Relaxed structures: InGaSSe

In InGaSSe, every In atom was replaced by K, Ag or Tl. Each began in the structure of InGaSSe, and the atoms and the lattice relaxed within its symmetry.

InGaSSe (C2/m), relaxed in LDA (SIESTA) (doubtful: it relaxed to a cell whose proportions differ from the given one's by over 8%):
{"group": "C2/m", "cell": {"a": 10.813, "b": 3.853, "c": 9.208, "beta": 110.26}, "sites": [["Ga", "4i", 0.1139, 0, 0.9848], ["In", "4i", 0.106, 0, 0.4583], ["S", "4i", 0.1567, 0.5, 0.8512], ["Se", "4i", 0.1667, 0.5, 0.3019]]}

KGaSSe (C2/m), unstable to distortion according to a learned potential, relaxed in rVV10 (our DFT code):
{"group": "C2/m", "cell": {"a": 12.623, "b": 3.686, "c": 10.448, "beta": 119.11}, "sites": [["Ga", "4i", 0.2372, 0, 0.1272], ["K", "4i", 0.0599, 0, 0.3259], ["S", "4i", 0.1115, 0.5, 0.9415], ["Se", "4i", 0.2171, 0, 0.6848]]}

KGaSSe (C2/m), unstable to distortion according to a learned potential, relaxed in LDA (SIESTA):
{"group": "C2/m", "cell": {"a": 12.169, "b": 3.591, "c": 10.215, "beta": 118.69}, "sites": [["Ga", "4i", 0.2333, 0, 0.124], ["K", "4i", 0.0596, 0, 0.3287], ["S", "4i", 0.1086, 0.5, 0.9412], ["Se", "4i", 0.2183, 0, 0.6857]]}

AgGaSSe (C2/m), unstable to distortion according to a learned potential, relaxed in rVV10 (our DFT code):
{"group": "C2/m", "cell": {"a": 9.268, "b": 3.549, "c": 12.126, "beta": 104.32}, "sites": [["Ag", "4i", 0.2061, 0.5, 0.588], ["Ga", "4i", 0.1323, 0, 0.0342], ["S", "4i", 0.235, 0, 0.8654], ["Se", "4i", 0.0592, 0.5, 0.3578]]}

AgGaSSe (C2/m), unstable to distortion according to a learned potential, relaxed in LDA (SIESTA):
{"group": "C2/m", "cell": {"a": 9.106, "b": 3.415, "c": 11.45, "beta": 104.66}, "sites": [["Ag", "4i", 0.2064, 0.5, 0.5885], ["Ga", "4i", 0.1325, 0, 0.0334], ["S", "4i", 0.2305, 0, 0.8576], ["Se", "4i", 0.0558, 0.5, 0.3523]]}

TlGaSSe (C2/m), relaxed in rVV10 (our DFT code):
{"group": "C2/m", "cell": {"a": 10.937, "b": 4.006, "c": 10.008, "beta": 109.35}, "sites": [["Ga", "4i", 0.115, 0, 0.9848], ["S", "4i", 0.1582, 0.5, 0.863], ["Se", "4i", 0.1784, 0.5, 0.3012], ["Tl", "4i", 0.0977, 0, 0.4365]]}

TlGaSSe (C2/m), relaxed in LDA (SIESTA) (doubtful: it relaxed to a cell whose proportions differ from the given one's by over 8%):
{"group": "C2/m", "cell": {"a": 10.875, "b": 3.901, "c": 9.216, "beta": 110.99}, "sites": [["Ga", "4i", 0.1154, 0, 0.9894], ["S", "4i", 0.1528, 0.5, 0.8531], ["Se", "4i", 0.1745, 0.5, 0.2888], ["Tl", "4i", 0.0981, 0, 0.4389]]}

AgGaSSe (C2/m), held on the lattice of InGaSSe, relaxed in r2SCAN+rVV10 (our DFT code):
{"group": "C2/m", "cell": {"a": 10.726, "b": 3.853, "c": 9.987, "beta": 109.19}, "sites": [["Ag", "4i", 0.1379, 0, 0.5473], ["Ga", "4i", 0.1111, 0, 0.9763], ["S", "4i", 0.165, 0.5, 0.8612], ["Se", "4i", 0.1096, 0.5, 0.3682]]}

AgGaSSe (C2/m), held on the lattice of InGaSSe, relaxed in rVV10 (our DFT code):
{"group": "C2/m", "cell": {"a": 10.923, "b": 3.944, "c": 10.001, "beta": 109.12}, "sites": [["Ag", "4i", 0.1374, 0, 0.549], ["Ga", "4i", 0.1121, 0, 0.9784], ["S", "4i", 0.1624, 0.5, 0.8579], ["Se", "4i", 0.1099, 0.5, 0.3662]]}

AgGaSSe (C2/m), held on the lattice of InGaSSe, relaxed in LDA (SIESTA):
{"group": "C2/m", "cell": {"a": 10.812, "b": 3.854, "c": 9.207, "beta": 110.25}, "sites": [["Ag", "4i", 0.1341, 0, 0.5796], ["Ga", "4i", 0.1116, 0, 0.9805], ["S", "4i", 0.1605, 0.5, 0.8436], ["Se", "4i", 0.1155, 0.5, 0.3772]]}
